Computed properties of Hf2GaBi3 (P-4m2)

The starting structure is a calculated one from the Alexandria database (agm002151461).

The geometry is from r2SCAN (our DFT code, 500 eV cutoff) under symmetry constraints. Values from the hybrid HSE06 (our DFT code), PBEsol (our DFT code) and r2SCAN+SOC (our DFT code) follow a separate relaxation.

Computing times, on virtual CPUs of a shared Intel Xeon server
Method | k-points | One run
r2SCAN (our DFT code) | 9×9×4 | 3.4 min on 1 CPU
r2SCAN (VASP) | 9×9×4 | not given
PBEsol (our DFT code) | 9×9×4 | 2.2 min on 1 CPU
MS-B86bl (VASP) | 9×9×4 | not given
r2SCAN+SOC (our DFT code) | 9×9×4 | 4.2 min on 2 CPUs
HSE06 (our DFT code) | 7×7×3 | 2 min on 4 CPUs
One run is the wall time to compute the 6-atom cell from scratch, at fixed geometry with those k-points, plus any analysis of its bands, orbitals and charges, which differs between methods.

HSE06 tends to make a metal's bands too wide and its moments too large, so a GGA is often nearer to measurement. The density of states is a broadened average over interpolated bands, and can be 20% or more from the value at the Fermi level itself.

The crystal is tetragonal (P-4m2). Its primitive cell in POSCAR format:
Hf2GaBi3
1.0
-4.0469 0 0
0 -4.0469 0
0 0 8.83
Ga Hf Bi
1 2 3
Direct
0 0 0
0 0.5 0.2582
0.5 0 0.7418
0.5 0.5 0
0 0.5 0.6211
0.5 0 0.3789

Formation energy (eV/atom): r2SCAN gives −0.199, HSE06 gives −0.252, PBEsol gives −0.226, r2SCAN+SOC gives −0.187
Volume per atom (Å³): r2SCAN gives 24.10, HSE06 gives 23.96, PBEsol gives 23.49, r2SCAN+SOC gives 24.07
Bulk modulus (GPa): HSE06 gives 86, PBEsol gives 88
Density of states at E_F (states/eV per atom): r2SCAN gives 0.42, HSE06 gives 0.32, PBEsol gives 0.46, r2SCAN+SOC gives 0.33
Shear modulus (GPa): PBEsol gives 54
Debye temperature from elasticity (K): PBEsol gives 241
Highest phonon at Γ (cm⁻¹): r2SCAN gives 167, HSE06 gives 172, PBEsol gives 174

It has no band gap in r2SCAN, and the states at the Fermi level are mainly Hf d and Bi p. It has none in HSE06 either.

At 0 K, r2SCAN finds no imaginary vibration at the zone centre.